Relaxed structures: SiO2

A uniaxial stress strained SiO2 along [001]. Positive strain is tensile. The atoms and the rest of the lattice relaxed, so that the only stress is the imposed one.

SiO2 (C2/c), -3% uniaxial strain along [001], relaxed in PBE (VASP):
{"group": "C2/c", "cell": {"a": 9.02, "b": 4.968, "c": 8.689, "beta": 111.65}, "sites": [["O", "4c", 0.25, 0.25, 0], ["O", "4e", 0, 0.0574, 0.75], ["O", "8f", 0.2105, 0.3706, 0.6906], ["Si", "8f", 0.1873, 0.139, 0.8125]]}

SiO2 (C2/c), -1.5% uniaxial strain along [001], relaxed in PBE (VASP):
{"group": "C2/c", "cell": {"a": 8.994, "b": 4.995, "c": 8.823, "beta": 111.73}, "sites": [["O", "4c", 0.25, 0.25, 0], ["O", "4e", 0, 0.0659, 0.75], ["O", "8f", 0.2083, 0.3895, 0.6964], ["Si", "8f", 0.1875, 0.1509, 0.8127]]}

SiO2 (C2/c), +1.5% uniaxial strain along [001], relaxed in PBE (VASP):
{"group": "C2/c", "cell": {"a": 8.908, "b": 5.048, "c": 9.092, "beta": 111.45}, "sites": [["O", "4c", 0.25, 0.25, 0], ["O", "4e", 0, 0.092, 0.75], ["O", "8f", 0.2038, 0.4432, 0.7136], ["Si", "8f", 0.1879, 0.1841, 0.8131]]}

SiO2 (C2/c), +3% uniaxial strain along [001], relaxed in PBE (VASP):
{"group": "C2/c", "cell": {"a": 8.872, "b": 5.057, "c": 9.227, "beta": 111.14}, "sites": [["O", "4c", 0.25, 0.25, 0], ["O", "4e", 0, 0.1136, 0.75], ["O", "8f", 0.203, 0.4786, 0.7255], ["Si", "8f", 0.1882, 0.2067, 0.8135]]}

SiO2 (C2/c), +3% uniaxial strain along [001], other dimensions held, relaxed in PBE (VASP):
{"group": "C2/c", "cell": {"a": 8.995, "b": 5.024, "c": 9.226, "beta": 112.26}, "sites": [["O", "4c", 0.25, 0.25, 0], ["O", "4e", 0, 0.1041, 0.75], ["O", "8f", 0.2052, 0.4562, 0.7182], ["Si", "8f", 0.1879, 0.1934, 0.8134]]}
